Relaxed structures: Sc5Al3N8

In Sc5Al3N8, every Al atom was replaced by Ga or In. Each began in the structure of Sc5Al3N8, and the atoms and the lattice relaxed within its symmetry.

Sc5Al3N8 (Immm), relaxed in PBEsol:
{"group": "Immm", "cell": {"a": 4.356, "b": 4.382, "c": 17.134}, "sites": [["Al", "2c", 0, 0, 0.5], ["Al", "4j", 0, 0.5, 0.1221], ["N", "2b", 0, 0.5, 0.5], ["N", "2d", 0, 0.5, 0], ["N", "4i", 0, 0, 0.1253], ["N", "4i", 0, 0, 0.3822], ["N", "4j", 0, 0.5, 0.2436], ["Sc", "2a", 0, 0, 0], ["Sc", "4i", 0, 0, 0.2515], ["Sc", "4j", 0, 0.5, 0.3765]]}

Sc5Al3N8 (Immm), relaxed in r2SCAN:
{"group": "Immm", "cell": {"a": 4.377, "b": 4.403, "c": 17.181}, "sites": [["Al", "2d", 0, 0.5, 0], ["Al", "4i", 0, 0, 0.3781], ["N", "2a", 0, 0, 0], ["N", "2c", 0, 0, 0.5], ["N", "4i", 0, 0, 0.2574], ["N", "4j", 0, 0.5, 0.1171], ["N", "4j", 0, 0.5, 0.3746], ["Sc", "2b", 0, 0.5, 0.5], ["Sc", "4i", 0, 0, 0.1232], ["Sc", "4j", 0, 0.5, 0.2485]]}

Sc5Al3N8 (Immm), relaxed in r2SCAN+D3(BJ)-ATM:
{"group": "Immm", "cell": {"a": 4.366, "b": 4.391, "c": 17.145}, "sites": [["Al", "2d", 0, 0.5, 0], ["Al", "4i", 0, 0, 0.3781], ["N", "2a", 0, 0, 0], ["N", "2c", 0, 0, 0.5], ["N", "4i", 0, 0, 0.2574], ["N", "4j", 0, 0.5, 0.1172], ["N", "4j", 0, 0.5, 0.3746], ["Sc", "2b", 0, 0.5, 0.5], ["Sc", "4i", 0, 0, 0.1233], ["Sc", "4j", 0, 0.5, 0.2485]]}

Sc5Ga3N8 (Immm), relaxed in PBEsol:
{"group": "Immm", "cell": {"a": 4.407, "b": 4.438, "c": 17.352}, "sites": [["Ga", "2c", 0, 0, 0.5], ["Ga", "4j", 0, 0.5, 0.1242], ["N", "2b", 0, 0.5, 0.5], ["N", "2d", 0, 0.5, 0], ["N", "4i", 0, 0, 0.1254], ["N", "4i", 0, 0, 0.3795], ["N", "4j", 0, 0.5, 0.2484], ["Sc", "2a", 0, 0, 0], ["Sc", "4i", 0, 0, 0.251], ["Sc", "4j", 0, 0.5, 0.3769]]}

Sc5Ga3N8 (Immm), relaxed in r2SCAN:
{"group": "Immm", "cell": {"a": 4.43, "b": 4.457, "c": 17.408}, "sites": [["Ga", "2c", 0, 0, 0.5], ["Ga", "4j", 0, 0.5, 0.1239], ["N", "2b", 0, 0.5, 0.5], ["N", "2d", 0, 0.5, 0], ["N", "4i", 0, 0, 0.1254], ["N", "4i", 0, 0, 0.3801], ["N", "4j", 0, 0.5, 0.2475], ["Sc", "2a", 0, 0, 0], ["Sc", "4i", 0, 0, 0.2509], ["Sc", "4j", 0, 0.5, 0.3772]]}

Sc5In3N8 (Immm), relaxed in PBEsol:
{"group": "Immm", "cell": {"a": 4.532, "b": 4.555, "c": 18.139}, "sites": [["In", "2d", 0, 0.5, 0], ["In", "4i", 0, 0, 0.3729], ["N", "2a", 0, 0, 0], ["N", "2c", 0, 0, 0.5], ["N", "4i", 0, 0, 0.2445], ["N", "4j", 0, 0.5, 0.1287], ["N", "4j", 0, 0.5, 0.3758], ["Sc", "2b", 0, 0.5, 0.5], ["Sc", "4i", 0, 0, 0.1247], ["Sc", "4j", 0, 0.5, 0.25]]}

Sc5In3N8 (Immm), relaxed in r2SCAN:
{"group": "Immm", "cell": {"a": 4.555, "b": 4.574, "c": 18.228}, "sites": [["In", "2d", 0, 0.5, 0], ["In", "4i", 0, 0, 0.3732], ["N", "2a", 0, 0, 0], ["N", "2c", 0, 0, 0.5], ["N", "4i", 0, 0, 0.245], ["N", "4j", 0, 0.5, 0.1283], ["N", "4j", 0, 0.5, 0.3756], ["Sc", "2b", 0, 0.5, 0.5], ["Sc", "4i", 0, 0, 0.1249], ["Sc", "4j", 0, 0.5, 0.2499]]}

Sc5In3N8 (Immm), relaxed in r2SCAN+D3(BJ)-ATM:
{"group": "Immm", "cell": {"a": 4.544, "b": 4.563, "c": 18.184}, "sites": [["In", "2d", 0, 0.5, 0], ["In", "4i", 0, 0, 0.3732], ["N", "2a", 0, 0, 0], ["N", "2c", 0, 0, 0.5], ["N", "4i", 0, 0, 0.245], ["N", "4j", 0, 0.5, 0.1283], ["N", "4j", 0, 0.5, 0.3757], ["Sc", "2b", 0, 0.5, 0.5], ["Sc", "4i", 0, 0, 0.1248], ["Sc", "4j", 0, 0.5, 0.25]]}

Sc5Ga3N8 (Immm), held on the lattice of Sc5Al3N8, relaxed in HSE06:
{"group": "Immm", "cell": {"a": 4.368, "b": 4.389, "c": 17.156}, "sites": [["Ga", "2d", 0, 0.5, 0], ["Ga", "4i", 0, 0, 0.3762], ["N", "2a", 0, 0, 0], ["N", "2c", 0, 0, 0.5], ["N", "4i", 0, 0, 0.2525], ["N", "4j", 0, 0.5, 0.1202], ["N", "4j", 0, 0.5, 0.3746], ["Sc", "2b", 0, 0.5, 0.5], ["Sc", "4i", 0, 0, 0.1231], ["Sc", "4j", 0, 0.5, 0.2489]]}

Sc5Ga3N8 (Immm), held on the lattice of Sc5Al3N8, relaxed in PBEsol:
{"group": "Immm", "cell": {"a": 4.356, "b": 4.382, "c": 17.134}, "sites": [["Ga", "2d", 0, 0.5, 0], ["Ga", "4i", 0, 0, 0.3758], ["N", "2a", 0, 0, 0], ["N", "2c", 0, 0, 0.5], ["N", "4i", 0, 0, 0.2517], ["N", "4j", 0, 0.5, 0.1205], ["N", "4j", 0, 0.5, 0.3745], ["Sc", "2b", 0, 0.5, 0.5], ["Sc", "4i", 0, 0, 0.1233], ["Sc", "4j", 0, 0.5, 0.2488]]}

Sc5Ga3N8 (Immm), held on the lattice of Sc5Al3N8, relaxed in r2SCAN:
{"group": "Immm", "cell": {"a": 4.377, "b": 4.403, "c": 17.182}, "sites": [["Ga", "2d", 0, 0.5, 0], ["Ga", "4i", 0, 0, 0.3761], ["N", "2a", 0, 0, 0], ["N", "2c", 0, 0, 0.5], ["N", "4i", 0, 0, 0.2526], ["N", "4j", 0, 0.5, 0.12], ["N", "4j", 0, 0.5, 0.3745], ["Sc", "2b", 0, 0.5, 0.5], ["Sc", "4i", 0, 0, 0.1232], ["Sc", "4j", 0, 0.5, 0.2488]]}
